Relaxed structures: YSc2InN4

One point defect at a time was put into YSc2InN4: N vacancy (next to 2 In, 3 Sc and 1 Y); Sc-on-Y antisite; In vacancy. The perfect cell has 32 atoms. Its lattice was held, and the atoms relaxed.

YSc2InN4 (C2/m), relaxed in PBE (Quantum ESPRESSO):
{"group": "C2/m", "cell": {"a": 10.956, "b": 3.308, "c": 5.677, "beta": 99.54}, "sites": [["In", "2b", 0, 0.5, 0], ["N", "4i", 0.1334, 0, 0.8799], ["N", "4i", 0.1335, 0.5, 0.3804], ["Sc", "4i", 0.249, 0, 0.2469], ["Y", "2c", 0, 0, 0.5]]}

A neutral N vacancy (next to 2 In, 3 Sc and 1 Y) in YSc2InN4 (C2/m), 32-atom cell, relaxed in PBE (Quantum ESPRESSO):
31
Lattice="-5.4778 -4.9616 -0.0268 -4.5093 1.6539 -5.6209 6.4463 -1.6539 -5.5674" pbc="T T T"
Sc -1.035 -1.676 -9.852
N -2.42 -3.295 -9.059
Y 1.438 -0.002 -8.385
Y -3.985 -1.651 -8.342
N -5.603 -3.306 -7.787
N -0.136 -4.942 -7.723
N -0.12 -1.667 -7.71
Sc -1.525 -3.319 -7.119
Sc -1.501 -0.01 -6.969
Sc 3.946 -1.635 -6.943
N -2.917 -4.959 -6.268
N -8.452 -3.289 -6.295
N 2.609 -3.312 -6.277
N -2.901 -1.672 -6.29
In 0.947 -4.911 -5.584
In -4.478 -3.325 -5.6
In 0.913 -1.738 -5.575
In -4.525 0.022 -5.624
N -6.048 -1.653 -4.974
N 4.863 -1.665 -4.899
N -0.623 0.025 -4.928
Sc -7.499 -3.285 -4.279
Sc -2.107 -5.093 -4.177
Sc -2.093 -1.521 -4.176
N -3.372 -3.31 -3.516
N -3.41 0.004 -3.499
N 2.071 -1.662 -3.448
Y -5.012 -4.956 -2.807
Y -4.989 -1.656 -2.82
N -1.085 -1.663 -2.177
Sc -2.473 -3.3 -1.436

A neutral Sc-on-Y antisite in YSc2InN4 (C2/m), 32-atom cell, relaxed in PBE (Quantum ESPRESSO):
{"group": "P-1", "cell": {"a": 7.391, "b": 7.394, "c": 8.677, "alpha": 89.54, "beta": 65.14, "gamma": 72.26}, "sites": [["In", "2i", 0.248, 0.1248, 0.1266], ["In", "2i", 0.2491, 0.6273, 0.624], ["N", "2i", 0.0646, 0.282, 0.4129], ["N", "2i", 0.0676, 0.7898, 0.9101], ["N", "2i", 0.1766, 0.84, 0.2251], ["N", "2i", 0.1835, 0.335, 0.7133], ["N", "2i", 0.3059, 0.9188, 0.5337], ["N", "2i", 0.317, 0.4158, 0.0354], ["N", "2i", 0.4328, 0.459, 0.3396], ["N", "2i", 0.4335, 0.9597, 0.8397], ["Sc", "1b", 0, 0, 0.5], ["Sc", "2i", 0.1231, 0.5653, 0.3147], ["Sc", "2i", 0.1232, 0.0581, 0.8096], ["Sc", "2i", 0.3686, 0.1894, 0.4376], ["Sc", "2i", 0.3779, 0.6888, 0.9343], ["Y", "1c", 0, 0.5, 0], ["Y", "2i", 0.4969, 0.7527, 0.252]]}

A neutral In vacancy in YSc2InN4 (C2/m), 32-atom cell, spin-polarized, relaxed in PBE (Quantum ESPRESSO):
{"group": "P-1", "cell": {"a": 7.391, "b": 7.394, "c": 8.677, "alpha": 89.54, "beta": 65.14, "gamma": 72.26}, "sites": [["In", "1g", 0, 0.5, 0.5], ["In", "2i", 0.4859, 0.7589, 0.7568], ["N", "2i", 0.0675, 0.7903, 0.4064], ["N", "2i", 0.0694, 0.3064, 0.9063], ["N", "2i", 0.1824, 0.3352, 0.2151], ["N", "2i", 0.1902, 0.8272, 0.6957], ["N", "2i", 0.3174, 0.4127, 0.5327], ["N", "2i", 0.3323, 0.9131, 0.0407], ["N", "2i", 0.4329, 0.4665, 0.8406], ["N", "2i", 0.4367, 0.9605, 0.3395], ["Sc", "2i", 0.1226, 0.5729, 0.8131], ["Sc", "2i", 0.1242, 0.065, 0.3078], ["Sc", "2i", 0.3656, 0.1825, 0.9418], ["Sc", "2i", 0.3765, 0.6824, 0.4355], ["Y", "2i", 0.2458, 0.1223, 0.6307], ["Y", "2i", 0.2471, 0.6325, 0.1212]]}
